Relaxed structures: Mg6IrBi2

One point defect at a time was put into Mg6IrBi2: Bi-on-Mg antisite (9-fold site); Mg vacancy (8-fold site). The perfect cell has 27 atoms. Its lattice was held, and the atoms relaxed.

Mg6IrBi2 (P31m), relaxed in PBEsol:
{"group": "P31m", "cell": {"a": 8.039, "c": 3.612}, "sites": [["Bi", "2b", "1/3", "2/3", 0.5001], ["Ir", "1a", 0, 0, 0.9999], ["Mg", "3c", 0, 0.3447, 0], ["Mg", "3c", 0, 0.7599, 0.4999]]}

A neutral Bi-on-Mg antisite (9-fold site) in Mg6IrBi2 (P31m), 27-atom cell, relaxed in PBEsol:
27
Lattice="8.0392 0 3.612 -4.0196 6.9622 3.612 -4.0196 -6.9622 3.612" pbc="T T T"
Mg -0.957 -1.617 1.706
Mg 1.879 0.02 1.706
Mg -0.965 1.672 1.785
Mg 1.363 -2.361 3.541
Ir 0.005 -0.009 3.541
Mg -2.717 -4.473 3.552
Mg -2.737 -0.078 3.608
Mg 5.232 0.117 3.552
Mg 1.436 2.331 3.608
Mg -2.644 4.58 3.574
Bi -0.074 -4.643 5.218
Bi 4.058 -2.257 5.218
Mg 2.985 -5.17 5.4
Mg -0.897 -1.603 5.419
Mg 1.837 -0.025 5.419
Bi -3.975 2.318 5.421
Bi -0.02 4.601 5.421
Mg -5.981 0.03 5.523
Mg -0.893 1.547 5.45
Mg 2.965 5.195 5.523
Bi -3.903 -2.295 5.611
Bi 3.94 2.233 5.611
Bi 1.425 -2.468 7.319
Mg -2.718 -0.011 7.297
Mg 1.369 2.348 7.297
Ir 0.023 -0.04 7.415
Ir -0.034 0.06 10.717

A neutral Mg vacancy (8-fold site) in Mg6IrBi2 (P31m), 27-atom cell, relaxed in PBEsol (doubtful: the result may have an error that comes from the set-up or the analysis):
26
Lattice="8.0392 0 3.612 -4.0196 6.9622 3.612 -4.0196 -6.9622 3.612" pbc="T T T"
Ir 0.047 -0.076 0.539
Mg -1.234 -2.064 1.791
Mg 2.391 0.016 1.81
Ir -0.006 -0.029 3.062
Mg 1.369 -2.407 3.396
Mg -2.768 0.111 3.443
Mg 1.232 2.431 3.408
Mg -2.613 4.51 3.737
Mg -3.058 -4.557 3.979
Mg 5.505 0.435 4.044
Mg -0.901 -1.534 5.261
Mg 1.748 0.003 5.259
Mg -0.896 1.518 5.309
Bi 0.078 -4.561 5.407
Bi 3.885 -2.35 5.383
Bi -4.035 -2.16 5.417
Bi 3.85 2.413 5.449
Bi 0.075 4.552 5.439
Bi -4.016 2.203 5.457
Mg -2.705 -0.056 7.222
Ir -0.005 -0.024 7.235
Mg 1.364 2.303 7.223
Mg 1.334 -2.347 7.295
Mg -0.917 1.566 9.061
Mg -0.938 -1.496 9.231
Mg 1.752 0.04 9.216
